Relaxed structures: Sb2SeTe2

In Sb2SeTe2, every Sb atom was replaced by Sc, Ga or Bi. Each began in the structure of Sb2SeTe2, and the atoms and the lattice relaxed within its symmetry.

Sb2SeTe2 (R3m), relaxed in r2SCAN+rVV10 (VASP):
{"group": "R3m", "cell": {"a": 4.207, "c": 60.542}, "sites": [["Sb", "3a", 0, 0, 0.2024], ["Sb", "3a", 0, 0, 0.3023], ["Sb", "3a", 0, 0, 0.6945], ["Sb", "3a", 0, 0, 0.8024], ["Se", "3a", 0, 0, 0.8931], ["Se", "3a", 0, 0, 0.9987], ["Te", "3a", 0, 0, 0.1069], ["Te", "3a", 0, 0, 0.3899], ["Te", "3a", 0, 0, 0.5027], ["Te", "3a", 0, 0, 0.6071]]}

Sb2SeTe2 (R3m), relaxed in rev-vdW-DF2 (VASP):
{"group": "R3m", "cell": {"a": 4.233, "c": 59.392}, "sites": [["Sb", "3a", 0, 0, 0.2032], ["Sb", "3a", 0, 0, 0.3015], ["Sb", "3a", 0, 0, 0.6951], ["Sb", "3a", 0, 0, 0.8017], ["Se", "3a", 0, 0, 0.8948], ["Se", "3a", 0, 0, 0.9987], ["Te", "3a", 0, 0, 0.1054], ["Te", "3a", 0, 0, 0.3914], ["Te", "3a", 0, 0, 0.5028], ["Te", "3a", 0, 0, 0.6055]]}

Sc2SeTe2 (R3m), relaxed in r2SCAN+rVV10 (VASP):
{"group": "R3m", "cell": {"a": 4.029, "c": 59.647}, "sites": [["Sc", "3a", 0, 0, 0.197], ["Sc", "3a", 0, 0, 0.306], ["Sc", "3a", 0, 0, 0.6963], ["Sc", "3a", 0, 0, 0.7983], ["Se", "3a", 0, 0, 0.0011], ["Se", "3a", 0, 0, 0.111], ["Te", "3a", 0, 0, 0.3898], ["Te", "3a", 0, 0, 0.4979], ["Te", "3a", 0, 0, 0.6124], ["Te", "3a", 0, 0, 0.8903]]}

Sc2SeTe2 (R3m), relaxed in rev-vdW-DF2 (VASP):
{"group": "R3m", "cell": {"a": 4.006, "c": 59.149}, "sites": [["Sc", "3a", 0, 0, 0.2018], ["Sc", "3a", 0, 0, 0.3038], ["Sc", "3a", 0, 0, 0.6941], ["Sc", "3a", 0, 0, 0.8027], ["Se", "3a", 0, 0, 0.8896], ["Se", "3a", 0, 0, 0.999], ["Te", "3a", 0, 0, 0.1088], ["Te", "3a", 0, 0, 0.3884], ["Te", "3a", 0, 0, 0.502], ["Te", "3a", 0, 0, 0.6097]]}

Ga2SeTe2 (R3m), unstable to distortion according to a learned potential, relaxed in r2SCAN+rVV10 (VASP):
{"group": "R3m", "cell": {"a": 3.872, "c": 59.066}, "sites": [["Ga", "3a", 0, 0, 0.1966], ["Ga", "3a", 0, 0, 0.3061], ["Ga", "3a", 0, 0, 0.6969], ["Ga", "3a", 0, 0, 0.7978], ["Se", "3a", 0, 0, 0.0014], ["Se", "3a", 0, 0, 0.1111], ["Te", "3a", 0, 0, 0.389], ["Te", "3a", 0, 0, 0.4983], ["Te", "3a", 0, 0, 0.6139], ["Te", "3a", 0, 0, 0.8889]]}

Ga2SeTe2 (R3m), unstable to distortion according to a learned potential, relaxed in rev-vdW-DF2 (VASP):
{"group": "R3m", "cell": {"a": 3.88, "c": 58.852}, "sites": [["Ga", "3a", 0, 0, 0.2026], ["Ga", "3a", 0, 0, 0.3031], ["Ga", "3a", 0, 0, 0.6939], ["Ga", "3a", 0, 0, 0.8031], ["Se", "3a", 0, 0, 0.89], ["Se", "3a", 0, 0, 0.9987], ["Te", "3a", 0, 0, 0.1098], ["Te", "3a", 0, 0, 0.3875], ["Te", "3a", 0, 0, 0.5015], ["Te", "3a", 0, 0, 0.6098]]}

Bi2SeTe2 (R3m), relaxed in r2SCAN+rVV10 (VASP):
{"group": "R3m", "cell": {"a": 4.314, "c": 61.427}, "sites": [["Bi", "3a", 0, 0, 0.1982], ["Bi", "3a", 0, 0, 0.3049], ["Bi", "3a", 0, 0, 0.6983], ["Bi", "3a", 0, 0, 0.797], ["Se", "3a", 0, 0, 0.0013], ["Se", "3a", 0, 0, 0.1065], ["Te", "3a", 0, 0, 0.3935], ["Te", "3a", 0, 0, 0.4974], ["Te", "3a", 0, 0, 0.6095], ["Te", "3a", 0, 0, 0.8935]]}

Bi2SeTe2 (R3m), relaxed in rev-vdW-DF2 (VASP):
{"group": "R3m", "cell": {"a": 4.338, "c": 60.205}, "sites": [["Bi", "3a", 0, 0, 0.1989], ["Bi", "3a", 0, 0, 0.3043], ["Bi", "3a", 0, 0, 0.699], ["Bi", "3a", 0, 0, 0.7964], ["Se", "3a", 0, 0, 0.0012], ["Se", "3a", 0, 0, 0.1049], ["Te", "3a", 0, 0, 0.3949], ["Te", "3a", 0, 0, 0.4973], ["Te", "3a", 0, 0, 0.608], ["Te", "3a", 0, 0, 0.895]]}

Ga2SeTe2 (R3m), held on the lattice of Sb2SeTe2, relaxed in r2SCAN+rVV10 (VASP):
{"group": "R3m", "cell": {"a": 4.202, "c": 60.722}, "sites": [["Ga", "3a", 0, 0, 0.1857], ["Ga", "3a", 0, 0, 0.3175], ["Ga", "3a", 0, 0, 0.706], ["Ga", "3a", 0, 0, 0.7921], ["Se", "3a", 0, 0, 0.0141], ["Se", "3a", 0, 0, 0.8699], ["Te", "3a", 0, 0, 0.1023], ["Te", "3a", 0, 0, 0.3955], ["Te", "3a", 0, 0, 0.4868], ["Te", "3a", 0, 0, 0.63]]}

Ga2SeTe2 (R3m), held on the lattice of Sb2SeTe2, relaxed in rev-vdW-DF2 (VASP):
{"group": "R3m", "cell": {"a": 4.23, "c": 59.463}, "sites": [["Ga", "3a", 0, 0, 0.1874], ["Ga", "3a", 0, 0, 0.3162], ["Ga", "3a", 0, 0, 0.7049], ["Ga", "3a", 0, 0, 0.7929], ["Se", "3a", 0, 0, 0.0141], ["Se", "3a", 0, 0, 0.8724], ["Te", "3a", 0, 0, 0.101], ["Te", "3a", 0, 0, 0.3966], ["Te", "3a", 0, 0, 0.4868], ["Te", "3a", 0, 0, 0.6277]]}
